Relaxed structures: Hf2ZrS4Se2

One point defect at a time was put into Hf2ZrS4Se2: Se vacancy; Zr-on-Hf antisite; Zr interstitial. The perfect cell has 36 atoms. Its lattice was held, and the atoms relaxed.

A neutral Se vacancy in Hf2ZrS4Se2 (P-3m1), 36-atom cell, spin-polarized, relaxed in r2SCAN+D3(BJ) (VASP):
{"group": "P3m1", "cell": {"a": 7.349, "c": 17.912}, "sites": [["Hf", "1b", "1/3", "2/3", 0.3373], ["Hf", "1b", "1/3", "2/3", 0.6633], ["Hf", "3d", 0.3333, 0.1666, 0.3374], ["Hf", "3d", 0.3334, 0.1667, 0.6623], ["S", "1a", 0, 0, 0.2587], ["S", "1a", 0, 0, 0.5837], ["S", "1c", "2/3", "1/3", 0.416], ["S", "1c", "2/3", "1/3", 0.7408], ["S", "3d", 0.001, 0.5005, 0.5841], ["S", "3d", 0.1661, 0.3322, 0.7415], ["S", "3d", 0.1667, 0.3335, 0.416], ["S", "3d", 0.5, 0.0001, 0.2587], ["Se", "1c", "2/3", "1/3", 0.0917], ["Se", "3d", 0.166, 0.3321, 0.0896], ["Se", "3d", 0.5015, 0.003, 0.9093], ["Zr", "1b", "1/3", "2/3", 0.9997], ["Zr", "3d", 0.3381, 0.1691, 0.0014]]}

A neutral Se vacancy in Hf2ZrS4Se2 (P-3m1), 36-atom cell, spin-polarized, relaxed in rev-vdW-DF2 (VASP):
{"group": "P3m1", "cell": {"a": 7.322, "c": 17.824}, "sites": [["Hf", "1b", "1/3", "2/3", 0.337], ["Hf", "1b", "1/3", "2/3", 0.6631], ["Hf", "3d", 0.3332, 0.1666, 0.3373], ["Hf", "3d", 0.3334, 0.1667, 0.6621], ["S", "1a", 0, 0, 0.2568], ["S", "1a", 0, 0, 0.5817], ["S", "1c", "2/3", "1/3", 0.4175], ["S", "1c", "2/3", "1/3", 0.7424], ["S", "3d", 0.001, 0.5005, 0.5822], ["S", "3d", 0.1661, 0.3322, 0.743], ["S", "3d", 0.1668, 0.3336, 0.4174], ["S", "3d", 0.5001, 0.0002, 0.2566], ["Se", "1c", "2/3", "1/3", 0.0936], ["Se", "3d", 0.1656, 0.3312, 0.0917], ["Se", "3d", 0.5015, 0.0031, 0.908], ["Zr", "1b", "1/3", "2/3", 0.0006], ["Zr", "3d", 0.3389, 0.1695, 0.0015]]}

A neutral Zr-on-Hf antisite in Hf2ZrS4Se2 (P-3m1), 36-atom cell, relaxed in r2SCAN+D3(BJ) (VASP):
{"group": "P3m1", "cell": {"a": 7.349, "c": 17.912}, "sites": [["Hf", "1a", 0, 0, 0.3374], ["Hf", "3d", 0, 0.5, 0.6626], ["Hf", "3d", 0.5, 0, 0.3374], ["S", "1b", "1/3", "2/3", 0.4159], ["S", "1b", "1/3", "2/3", 0.7414], ["S", "1c", "2/3", "1/3", 0.2587], ["S", "1c", "2/3", "1/3", 0.5839], ["S", "3d", 0.1667, 0.3333, 0.2588], ["S", "3d", 0.1683, 0.3366, 0.5835], ["S", "3d", 0.3333, 0.1667, 0.416], ["S", "3d", 0.3366, 0.1683, 0.7418], ["Se", "1b", "1/3", "2/3", 0.0901], ["Se", "1c", "2/3", "1/3", 0.9099], ["Se", "3d", 0.1667, 0.3334, 0.9099], ["Se", "3d", 0.3333, 0.1667, 0.0901], ["Zr", "1a", 0, 0, 0.6627], ["Zr", "1a", 0, 0, 0], ["Zr", "3d", 0, 0.5, 0]]}

A neutral Zr-on-Hf antisite in Hf2ZrS4Se2 (P-3m1), 36-atom cell, relaxed in rev-vdW-DF2 (VASP):
{"group": "P3m1", "cell": {"a": 7.322, "c": 17.824}, "sites": [["Hf", "1a", 0, 0, 0.3375], ["Hf", "3d", 0, 0.5, 0.6625], ["Hf", "3d", 0.5, 0, 0.3375], ["S", "1b", "1/3", "2/3", 0.4177], ["S", "1b", "1/3", "2/3", 0.743], ["S", "1c", "2/3", "1/3", 0.2571], ["S", "1c", "2/3", "1/3", 0.5822], ["S", "3d", 0.1667, 0.3333, 0.2571], ["S", "3d", 0.1681, 0.3361, 0.5818], ["S", "3d", 0.3334, 0.1667, 0.4177], ["S", "3d", 0.3361, 0.1681, 0.7434], ["Se", "1b", "1/3", "2/3", 0.092], ["Se", "1c", "2/3", "1/3", 0.908], ["Se", "3d", 0.1667, 0.3334, 0.908], ["Se", "3d", 0.3333, 0.1667, 0.092], ["Zr", "1a", 0, 0, 0.6626], ["Zr", "1a", 0, 0, 0], ["Zr", "3d", 0, 0.5, 0]]}

A neutral Zr interstitial in Hf2ZrS4Se2 (P-3m1), 36-atom cell, spin-polarized, relaxed in r2SCAN+D3(BJ) (VASP):
{"group": "P3m1", "cell": {"a": 7.349, "c": 17.912}, "sites": [["Hf", "1b", "1/3", "2/3", 0.3376], ["Hf", "1b", "1/3", "2/3", 0.6552], ["Hf", "3d", 0.3333, 0.1667, 0.3374], ["Hf", "3d", 0.3409, 0.1704, 0.6582], ["S", "1a", 0, 0, 0.2589], ["S", "1a", 0, 0, 0.5841], ["S", "1c", "2/3", "1/3", 0.4158], ["S", "1c", "2/3", "1/3", 0.7401], ["S", "3d", 0.0002, 0.5001, 0.2589], ["S", "3d", 0.1659, 0.3318, 0.7406], ["S", "3d", 0.1666, 0.3331, 0.416], ["S", "3d", 0.5014, 0.0029, 0.5789], ["Se", "1a", 0, 0, 0.9127], ["Se", "1c", "2/3", "1/3", 0.0923], ["Se", "3d", 0.1681, 0.3362, 0.0947], ["Se", "3d", 0.5055, 0.0109, 0.91], ["Zr", "1b", "1/3", "2/3", 0.0017], ["Zr", "1b", "1/3", "2/3", 0.8251], ["Zr", "3d", 0.326, 0.163, 0.006]]}

A neutral Zr interstitial in Hf2ZrS4Se2 (P-3m1), 36-atom cell, spin-polarized, relaxed in rev-vdW-DF2 (VASP):
{"group": "P3m1", "cell": {"a": 7.322, "c": 17.824}, "sites": [["Hf", "1b", "1/3", "2/3", 0.338], ["Hf", "1b", "1/3", "2/3", 0.6534], ["Hf", "3d", 0.3333, 0.1667, 0.3377], ["Hf", "3d", 0.3408, 0.1704, 0.6567], ["S", "1a", 0, 0, 0.2574], ["S", "1a", 0, 0, 0.5808], ["S", "1c", "2/3", "1/3", 0.4176], ["S", "1c", "2/3", "1/3", 0.7404], ["S", "3d", 0.0002, 0.5001, 0.2575], ["S", "3d", 0.1654, 0.3309, 0.7406], ["S", "3d", 0.1665, 0.3331, 0.4179], ["S", "3d", 0.5013, 0.0026, 0.5757], ["Se", "1a", 0, 0, 0.9121], ["Se", "1c", "2/3", "1/3", 0.0955], ["Se", "3d", 0.1684, 0.3368, 0.0978], ["Se", "3d", 0.5063, 0.0127, 0.9096], ["Zr", "1b", "1/3", "2/3", 0.0026], ["Zr", "1b", "1/3", "2/3", 0.8249], ["Zr", "3d", 0.3259, 0.1629, 0.0074]]}
